Computed properties of Ag4AuBi (C2)

This crystal was modelled from Au5Sb (R32; itself made from Au5Sn by substitution) by replacing Sb by Bi, then replacing 80% of the Au by Ag in an ordered pattern.

VASP relaxed the cell in PBE, with PBE PAW potentials (Ag, Au, Bi_d), a 450 eV cutoff, Gaussian smearing of 0.1 eV. A copy was also relaxed with the machine-learned potential PET-OMat-S.

Computing times, on virtual CPUs of a shared server
Method | k-points | One run
PBE (VASP) | 9×9×9 | 4 min on 2 CPUs
PET-OMat-S | n/a | under 1 s on 1 CPU
One run is the wall time to compute the 6-atom cell from scratch, at fixed geometry with those k-points, plus any analysis of its bands, orbitals and charges, which differs between methods.

The density of states is a broadened average over interpolated bands, and can be 20% or more from the value at the Fermi level itself.

{"space_group": "C2 (No. 5)", "abc_angstrom": [9.45, 5.251, 5.788], "angles": [90, 123.37, 90], "sites": [["Bi", "2a", 0, 0.993, 0], ["Ag", "4c", 0.1731, 0.4955, 0.0123], ["Ag", "4c", 0.1564, 0.346, 0.4978], ["Au", "2b", 0, 0.824, 0.5]]}

At 0 K, PET-OMat-S finds no imaginary vibration in a supercell of 48 atoms. In PBE it is unstable against its elements.

Property | PBE | PET-OMat-S
Formation energy (eV/atom) | 0.032 | 0.037
Volume per atom (Å³) | 19.99 | 19.98
Bulk modulus (GPa) | n/a | 76
Density of states within 0.4 eV of E_F (states/eV per atom) | 0.32 | n/a

It has no band gap in PBE. Local-orbital LDA in the program SIESTA disagrees on the volume per atom, giving 17.97 Å³.